Relaxed structures: Sc3Al2InN6

Biaxial strain was applied to Sc3Al2InN6 in the (001) plane. Positive strain is tensile. Indices refer to the conventional cell of the ordered crystal (C2/m). On the tetragonal axes of the simpler crystal in which In and Al aren't told apart, (001) is of the type {111}. The atoms and the rest of the lattice relaxed, so that the only stress is the imposed one.

Sc3Al2InN6 (C2/m), -1.5% biaxial strain in the (001) plane, relaxed in PBEsol:
{"group": "C2/m", "cell": {"a": 9.669, "b": 4.317, "c": 6.248, "beta": 107.93}, "sites": [["Al", "4i", 0.1719, 0, 0.8454], ["In", "2d", 0, 0.5, 0.5], ["N", "2a", 0, 0, 0], ["N", "2c", 0, 0, 0.5], ["N", "4i", 0.1741, 0.5, 0.8508], ["N", "4i", 0.1798, 0.5, 0.3222], ["Sc", "2b", 0, 0.5, 0], ["Sc", "4i", 0.1671, 0, 0.3313]]}

Sc3Al2InN6 (C2/m), +1.5% biaxial strain in the (001) plane, relaxed in PBEsol:
{"group": "C2/m", "cell": {"a": 9.964, "b": 4.449, "c": 6.185, "beta": 109.29}, "sites": [["Al", "4i", 0.1724, 0.5, 0.3402], ["In", "2a", 0, 0, 0], ["N", "2b", 0, 0.5, 0], ["N", "2d", 0, 0.5, 0.5], ["N", "4i", 0.1744, 0, 0.35], ["N", "4i", 0.1793, 0, 0.8227], ["Sc", "2c", 0, 0, 0.5], ["Sc", "4i", 0.1671, 0.5, 0.8301]]}

Sc3Al2InN6 (C2/m), +3% biaxial strain in the (001) plane, relaxed in PBEsol:
{"group": "C2/m", "cell": {"a": 10.112, "b": 4.514, "c": 6.169, "beta": 110.12}, "sites": [["Al", "4i", 0.173, 0.5, 0.3373], ["In", "2a", 0, 0, 0], ["N", "2b", 0, 0.5, 0], ["N", "2d", 0, 0.5, 0.5], ["N", "4i", 0.1746, 0, 0.3495], ["N", "4i", 0.1792, 0, 0.8226], ["Sc", "2c", 0, 0, 0.5], ["Sc", "4i", 0.1672, 0.5, 0.8291]]}

Sc3Al2InN6 (C2/m), +3% biaxial strain in the (001) plane, other dimensions held, relaxed in PBEsol:
{"group": "C2/m", "cell": {"a": 10.111, "b": 4.514, "c": 6.231, "beta": 109.08}, "sites": [["Al", "4i", 0.1743, 0.5, 0.3407], ["In", "2a", 0, 0, 0], ["N", "2b", 0, 0.5, 0], ["N", "2d", 0, 0.5, 0.5], ["N", "4i", 0.1747, 0, 0.3499], ["N", "4i", 0.1789, 0, 0.8227], ["Sc", "2c", 0, 0, 0.5], ["Sc", "4i", 0.1666, 0.5, 0.8298]]}
